Relaxed structures: PbCO2Cl

In PbCO2Cl, one Cl atom in 8 was replaced by Te or I. All runs used one cell of 40 atoms, in which the atoms and the lattice relaxed.

PbCO2Cl (C2/m), relaxed in HSE06:
{"group": "C2/m", "cell": {"a": 6.043, "b": 5.987, "c": 9.622, "beta": 95.65}, "sites": [["C", "4g", 0, 0.3706, 0], ["Cl", "4i", 0.2241, 0.5, 0.3825], ["O", "8j", 0.0533, 0.275, 0.8929], ["Pb", "4i", 0.235, 0.5, 0.7248]]}

PbCO2Cl (C2/m), relaxed in PBEsol:
{"group": "C2/m", "cell": {"a": 5.878, "b": 5.865, "c": 9.371, "beta": 95.65}, "sites": [["C", "4g", 0, 0.3681, 0], ["Cl", "4i", 0.2285, 0.5, 0.3855], ["O", "8j", 0.0573, 0.2691, 0.8897], ["Pb", "4i", 0.2307, 0, 0.2783]]}

Te substituting for Cl in PbCO2Cl (C2/m), 1 in 8, spin-polarized, relaxed in HSE06:
40
Lattice="6.1317 6.0803 -0.0287 -6.1317 6.0803 0.0287 5.254 0 9.6911" pbc="T T T"
C 0.008 2.243 0.038
C 0.006 3.794 0.012
C 3.095 5.305 0.03
C 3.095 6.855 0.03
C 0.006 8.367 0.012
C 0.008 9.917 0.038
O -0.42 4.383 1.03
O -3.492 4.733 0.978
O -3.492 7.428 0.978
O -0.42 7.777 1.03
O -0.374 1.688 1.096
O 2.667 4.728 1.053
O 2.667 7.432 1.053
O -0.374 10.473 1.096
Pb -4.725 6.08 2.484
Pb -1.585 3.084 2.696
Pb 1.469 6.08 2.657
Pb -1.585 9.076 2.696
Cl 1.012 3.067 3.712
Cl -2.099 6.08 3.659
Cl 4.065 6.08 3.706
Cl 1.012 9.094 3.712
Cl 4.215 3.01 6.002
Cl 1.127 6.08 5.954
Te 7.125 6.08 6.007
Cl 4.215 9.151 6.002
Pb 3.755 6.08 6.931
Pb 0.705 3.096 7.014
Pb 0.705 9.064 7.014
Pb -2.231 6.08 7.136
O 2.622 4.728 8.627
O 2.622 7.432 8.627
O 5.654 1.651 8.708
O 5.691 4.347 8.674
O 8.778 4.737 8.697
O 8.778 7.423 8.697
O 5.691 7.814 8.674
O 5.654 10.509 8.708
C 2.197 5.305 9.643
C 2.197 6.855 9.643

Te substituting for Cl in PbCO2Cl (C2/m), 1 in 8, spin-polarized, relaxed in PBEsol:
40
Lattice="5.9268 5.9156 -0.0462 -5.9268 5.9156 0.0462 5.0489 0 9.3506" pbc="T T T"
C 0.003 2.176 0.029
C -0.009 3.725 0.01
C -2.956 5.142 0.023
C 2.969 5.141 -0.017
C -2.956 6.69 0.023
C 2.969 6.691 -0.017
C -0.009 8.107 0.01
C 0.003 9.655 0.029
O -0.441 4.315 1.038
O 2.546 4.555 1.016
O 2.546 7.276 1.016
O -0.441 7.516 1.038
O -0.416 1.609 1.083
O -3.399 4.56 1.056
O -3.399 7.271 1.056
O -0.416 10.222 1.083
Pb 7.004 5.916 2.377
Pb 4.126 2.913 2.605
Pb 1.17 5.916 2.599
Pb 4.126 8.918 2.605
Cl 1.009 2.991 3.603
Cl -1.886 5.916 3.601
Cl 3.965 5.916 3.582
Cl 1.009 8.84 3.603
Te 6.948 5.916 5.64
Cl 4.04 2.944 5.75
Cl 1.08 5.916 5.729
Cl 4.04 8.887 5.75
Pb 3.847 5.916 6.707
Pb 0.915 2.996 6.76
Pb -1.993 5.916 6.781
Pb 0.915 8.835 6.76
O 5.473 4.289 8.323
O 8.443 4.566 8.294
O 8.443 7.265 8.294
O 5.473 7.542 8.323
O 5.49 1.579 8.369
O 2.531 4.556 8.355
O 2.531 7.275 8.355
O 5.49 10.252 8.369

Te substituting for Cl in PbCO2Cl (C2/m), 1 in 8, spin-polarized, relaxed in r2SCAN:
40
Lattice="5.9878 5.968 -0.0468 -5.9878 5.968 0.0468 5.1011 0 9.4963" pbc="T T T"
C 0.004 2.196 0.032
C -0.008 3.748 0.009
C 3.006 5.191 -0.011
C 3.006 6.745 -0.011
C -0.008 8.188 0.009
C 0.004 9.74 0.032
O -0.444 4.337 1.03
O -3.435 4.615 1.041
O 2.576 4.609 1.015
O -3.435 7.321 1.041
O 2.576 7.327 1.015
O -0.444 7.599 1.03
O -0.41 1.631 1.082
O -0.41 10.305 1.082
Pb 7.115 5.968 2.372
Pb 4.213 2.934 2.616
Pb 1.225 5.968 2.601
Pb 4.213 9.002 2.616
Cl 1.011 3.018 3.636
Cl -1.928 5.968 3.625
Cl 3.997 5.968 3.615
Cl 1.011 8.918 3.636
Cl 1.09 5.968 5.835
Te 7.013 5.968 5.795
Cl 4.083 2.966 5.864
Cl 4.083 8.97 5.864
Pb 3.838 5.968 6.832
Pb 0.884 3.034 6.894
Pb -2.032 5.968 6.935
Pb 0.884 8.902 6.894
O 5.539 1.601 8.52
O 5.531 4.308 8.474
O 2.551 4.61 8.495
O 8.539 4.618 8.454
O 2.551 7.326 8.495
O 8.539 7.318 8.454
O 5.531 7.628 8.474
O 5.539 10.335 8.52
C 2.112 5.192 9.51
C 2.112 6.744 9.51

I substituting for Cl in PbCO2Cl (C2/m), 1 in 8, relaxed in HSE06:
40
Lattice="6.1174 6.0575 -0.0439 -6.1174 6.0575 0.0439 5.218 0 9.7656" pbc="T T T"
C -0.01 2.228 0.033
C -0.003 3.777 0.007
C 3.076 5.283 0.024
C 3.076 6.832 0.024
C -0.003 8.338 0.007
C -0.01 9.887 0.033
O -0.431 4.366 1.022
O -3.464 4.706 0.99
O 2.639 4.707 1.039
O -3.464 7.409 0.99
O 2.639 7.408 1.039
O -0.431 7.749 1.022
O -0.4 1.672 1.079
O -0.4 10.443 1.079
Pb -4.676 6.057 2.574
Pb -1.584 3.079 2.709
Pb 1.445 6.057 2.668
Pb -1.584 9.036 2.709
Cl -2.028 6.057 3.637
Cl 1.014 3.084 3.698
Cl 4.014 6.057 3.724
Cl 1.014 9.031 3.698
I 7.133 6.057 5.908
Cl 4.217 3 6.063
Cl 1.082 6.057 6.065
Cl 4.217 9.115 6.063
Pb 3.722 6.057 7.026
Pb 6.809 2.974 7.101
Pb 0.692 3.083 7.145
Pb -2.204 6.057 7.319
O 5.648 4.331 8.743
O 2.578 4.709 8.698
O 2.578 7.406 8.698
O 5.648 7.784 8.743
O 5.599 1.636 8.768
O 8.74 4.713 8.77
O 8.74 7.402 8.77
O 5.599 10.479 8.768
C 2.172 5.282 9.73
C 2.172 6.833 9.73

I substituting for Cl in PbCO2Cl (C2/m), 1 in 8, relaxed in PBEsol:
40
Lattice="5.9179 5.9096 -0.0504 -5.9179 5.9096 0.0504 5.0351 0 9.4497" pbc="T T T"
C -0.007 2.179 0.028
C -0.009 3.724 0.001
C 2.972 5.135 -0.013
C 2.972 6.685 -0.013
C -0.009 8.095 0.001
C -0.007 9.64 0.028
O -0.443 4.319 1.025
O -3.371 4.55 1.043
O 2.531 4.551 1.011
O -3.371 7.269 1.043
O 2.531 7.268 1.011
O -0.443 7.5 1.025
O -0.433 1.614 1.071
O -0.433 10.206 1.071
Pb 7.029 5.91 2.41
Pb 4.148 2.895 2.626
Pb 1.19 5.91 2.602
Pb 4.148 8.925 2.626
Cl 0.999 3.002 3.621
Cl -1.91 5.91 3.62
Cl 3.926 5.91 3.611
Cl 0.999 8.817 3.621
I 6.933 5.91 5.667
Cl 4.038 2.938 5.824
Cl 1.043 5.91 5.831
Cl 4.038 8.881 5.824
Pb 3.807 5.91 6.8
Pb 0.896 3.02 6.893
Pb 0.896 8.799 6.893
Pb -1.971 5.91 6.966
O 5.459 4.285 8.41
O 2.506 4.554 8.424
O 8.449 4.556 8.406
O 2.506 7.265 8.424
O 8.449 7.264 8.406
O 5.459 7.534 8.41
O 5.465 1.575 8.46
O 5.465 10.244 8.46
C 2.091 5.135 9.462
C 2.091 6.684 9.462

I substituting for Cl in PbCO2Cl (C2/m), 1 in 8, relaxed in r2SCAN:
40
Lattice="5.9726 5.9525 -0.0511 -5.9726 5.9525 0.0511 5.0818 0 9.5952" pbc="T T T"
C -0.007 2.193 0.031
C -0.011 3.743 0.002
C 2.999 5.175 -0.011
C 2.999 6.73 -0.011
C -0.011 8.162 0.002
C -0.007 9.712 0.031
O -0.45 4.335 1.018
O -3.404 4.595 1.036
O 2.555 4.595 1.008
O -3.404 7.31 1.036
O 2.555 7.31 1.008
O -0.45 7.571 1.018
O -0.429 1.63 1.07
O -0.429 10.275 1.07
Pb 7.124 5.953 2.425
Pb 4.222 2.911 2.635
Pb 1.238 5.953 2.616
Pb 4.222 8.994 2.635
Cl 1.005 3.029 3.64
Cl -1.922 5.953 3.63
Cl 3.954 5.953 3.64
Cl 1.005 8.876 3.64
I 6.998 5.953 5.761
Cl 4.082 2.956 5.943
Cl 1.059 5.953 5.95
Cl 4.082 8.949 5.943
Pb 3.81 5.953 6.937
Pb 0.874 3.039 7.037
Pb 0.874 8.866 7.037
Pb -2.012 5.953 7.12
O 5.509 1.594 8.61
O 5.507 4.301 8.562
O 2.525 4.599 8.572
O 8.527 4.6 8.559
O 2.525 7.306 8.572
O 8.527 7.305 8.559
O 5.507 7.604 8.562
O 5.509 10.311 8.61
C 2.108 5.176 9.606
C 2.108 6.729 9.606
